Relaxed structures: InGa3AlP5

Biaxial strain was applied to InGa3AlP5 in the (0001) plane. Positive strain is tensile. Indices refer to the conventional cell of the ordered crystal (R3m). The atoms and the rest of the lattice relaxed, so that the only stress is the imposed one.

InGa3AlP5 (R3m), relaxed in r2SCAN:
{"group": "R3m", "cell": {"a": 3.919, "c": 48.188}, "sites": [["Al", "3a", 0, 0, 0.1974], ["Ga", "3a", 0, 0, 0.0027], ["Ga", "3a", 0, 0, 0.4009], ["Ga", "3a", 0, 0, 0.7991], ["In", "3a", 0, 0, 0.6006], ["P", "3a", 0, 0, 0.0517], ["P", "3a", 0, 0, 0.2462], ["P", "3a", 0, 0, 0.4499], ["P", "3a", 0, 0, 0.6534], ["P", "3a", 0, 0, 0.8483]]}

InGa3AlP5 (R3m), relaxed in PBEsol:
{"group": "R3m", "cell": {"a": 3.909, "c": 48.044}, "sites": [["Al", "3a", 0, 0, 0.8026], ["Ga", "3a", 0, 0, 0.2009], ["Ga", "3a", 0, 0, 0.5992], ["Ga", "3a", 0, 0, 0.9974], ["In", "3a", 0, 0, 0.3993], ["P", "3a", 0, 0, 0.1518], ["P", "3a", 0, 0, 0.3466], ["P", "3a", 0, 0, 0.5502], ["P", "3a", 0, 0, 0.7537], ["P", "3a", 0, 0, 0.9484]]}

InGa3AlP5 (R3m), +0.75% biaxial strain in the (0001) plane, relaxed in r2SCAN:
{"group": "R3m", "cell": {"a": 3.949, "c": 48.022}, "sites": [["Al", "3a", 0, 0, 0.8027], ["Ga", "3a", 0, 0, 0.2009], ["Ga", "3a", 0, 0, 0.5992], ["Ga", "3a", 0, 0, 0.9975], ["In", "3a", 0, 0, 0.3996], ["P", "3a", 0, 0, 0.1516], ["P", "3a", 0, 0, 0.3465], ["P", "3a", 0, 0, 0.5501], ["P", "3a", 0, 0, 0.7537], ["P", "3a", 0, 0, 0.9483]]}

InGa3AlP5 (R3m), +0.75% biaxial strain in the (0001) plane, relaxed in PBEsol:
{"group": "R3m", "cell": {"a": 3.938, "c": 47.864}, "sites": [["Al", "3a", 0, 0, 0.1973], ["Ga", "3a", 0, 0, 0.0025], ["Ga", "3a", 0, 0, 0.4007], ["Ga", "3a", 0, 0, 0.799], ["In", "3a", 0, 0, 0.6005], ["P", "3a", 0, 0, 0.0517], ["P", "3a", 0, 0, 0.2465], ["P", "3a", 0, 0, 0.4499], ["P", "3a", 0, 0, 0.6535], ["P", "3a", 0, 0, 0.8484]]}

InGa3AlP5 (R3m), +1.5% biaxial strain in the (0001) plane, relaxed in r2SCAN:
{"group": "R3m", "cell": {"a": 3.978, "c": 47.86}, "sites": [["Al", "3a", 0, 0, 0.8027], ["Ga", "3a", 0, 0, 0.201], ["Ga", "3a", 0, 0, 0.5993], ["Ga", "3a", 0, 0, 0.9976], ["In", "3a", 0, 0, 0.3998], ["P", "3a", 0, 0, 0.1514], ["P", "3a", 0, 0, 0.3465], ["P", "3a", 0, 0, 0.55], ["P", "3a", 0, 0, 0.7535], ["P", "3a", 0, 0, 0.9482]]}

InGa3AlP5 (R3m), +1.5% biaxial strain in the (0001) plane, relaxed in PBEsol:
{"group": "R3m", "cell": {"a": 3.967, "c": 47.689}, "sites": [["Al", "3a", 0, 0, 0.8027], ["Ga", "3a", 0, 0, 0.2011], ["Ga", "3a", 0, 0, 0.5994], ["Ga", "3a", 0, 0, 0.9977], ["In", "3a", 0, 0, 0.3997], ["P", "3a", 0, 0, 0.1514], ["P", "3a", 0, 0, 0.3465], ["P", "3a", 0, 0, 0.5499], ["P", "3a", 0, 0, 0.7534], ["P", "3a", 0, 0, 0.9482]]}

InGa3AlP5 (R3m), +2.25% biaxial strain in the (0001) plane, relaxed in r2SCAN:
{"group": "R3m", "cell": {"a": 4.007, "c": 47.703}, "sites": [["Al", "3a", 0, 0, 0.1973], ["Ga", "3a", 0, 0, 0.0023], ["Ga", "3a", 0, 0, 0.4006], ["Ga", "3a", 0, 0, 0.799], ["In", "3a", 0, 0, 0.6], ["P", "3a", 0, 0, 0.0519], ["P", "3a", 0, 0, 0.2466], ["P", "3a", 0, 0, 0.4501], ["P", "3a", 0, 0, 0.6535], ["P", "3a", 0, 0, 0.8487]]}

InGa3AlP5 (R3m), +2.25% biaxial strain in the (0001) plane, relaxed in PBEsol:
{"group": "R3m", "cell": {"a": 3.997, "c": 47.519}, "sites": [["Al", "3a", 0, 0, 0.1972], ["Ga", "3a", 0, 0, 0.0022], ["Ga", "3a", 0, 0, 0.4005], ["Ga", "3a", 0, 0, 0.7989], ["In", "3a", 0, 0, 0.6001], ["P", "3a", 0, 0, 0.0519], ["P", "3a", 0, 0, 0.2468], ["P", "3a", 0, 0, 0.4502], ["P", "3a", 0, 0, 0.6536], ["P", "3a", 0, 0, 0.8487]]}

InGa3AlP5 (R3m), +2.25% biaxial strain in the (0001) plane, other dimensions held, relaxed in r2SCAN:
{"group": "R3m", "cell": {"a": 4.007, "c": 48.189}, "sites": [["Al", "3a", 0, 0, 0.1974], ["Ga", "3a", 0, 0, 0.0024], ["Ga", "3a", 0, 0, 0.4007], ["Ga", "3a", 0, 0, 0.7991], ["In", "3a", 0, 0, 0.6001], ["P", "3a", 0, 0, 0.0518], ["P", "3a", 0, 0, 0.2465], ["P", "3a", 0, 0, 0.45], ["P", "3a", 0, 0, 0.6534], ["P", "3a", 0, 0, 0.8486]]}

InGa3AlP5 (R3m), +2.25% biaxial strain in the (0001) plane, other dimensions held, relaxed in PBEsol:
{"group": "R3m", "cell": {"a": 3.997, "c": 48.044}, "sites": [["Al", "3a", 0, 0, 0.1974], ["Ga", "3a", 0, 0, 0.0023], ["Ga", "3a", 0, 0, 0.4006], ["Ga", "3a", 0, 0, 0.799], ["In", "3a", 0, 0, 0.6002], ["P", "3a", 0, 0, 0.0518], ["P", "3a", 0, 0, 0.2467], ["P", "3a", 0, 0, 0.45], ["P", "3a", 0, 0, 0.6534], ["P", "3a", 0, 0, 0.8486]]}
